Relaxed structures: SrZrO3

Films of SrZrO3 were cut with (001) or (100) faces. Each has the bulk's composition, and bare surfaces. The in-plane lattice was held at the bulk's, and all atoms relaxed.

The (100) surface of SrZrO3 (Pnma), 8.7 Å film, relaxed in r2SCAN (VASP):
30
Lattice="8.2183 0 0 0 5.8008 0 0 0 21.3126" pbc="T T F"
O 0.031 3.91 6.823
O 4.079 3.91 6.823
O 6.164 0.283 7.313
Sr 6.164 2.775 7.623
Sr 2.055 2.764 7.722
O 2.055 0.119 7.805
Zr 4.181 5.582 7.771
Zr 8.146 5.582 7.771
O 4.203 1.689 8.947
O 8.125 1.689 8.947
O 4.432 4.654 9.514
O 7.895 4.654 9.514
O 2.055 3.151 10.306
Sr 2.055 5.718 10.496
Zr 0 2.9 10.656
Zr 4.109 2.9 10.656
Sr 6.164 0.082 10.816
O 6.164 2.649 11.007
O 0.323 1.147 11.799
O 3.786 1.147 11.799
O 0.093 4.111 12.365
O 4.016 4.111 12.365
Zr 0.072 0.219 13.542
Zr 4.037 0.219 13.542
O 6.164 5.682 13.508
Sr 6.164 3.037 13.59
Sr 2.055 3.026 13.69
O 2.055 5.518 14
O 4.14 1.891 14.49
O 8.188 1.891 14.49
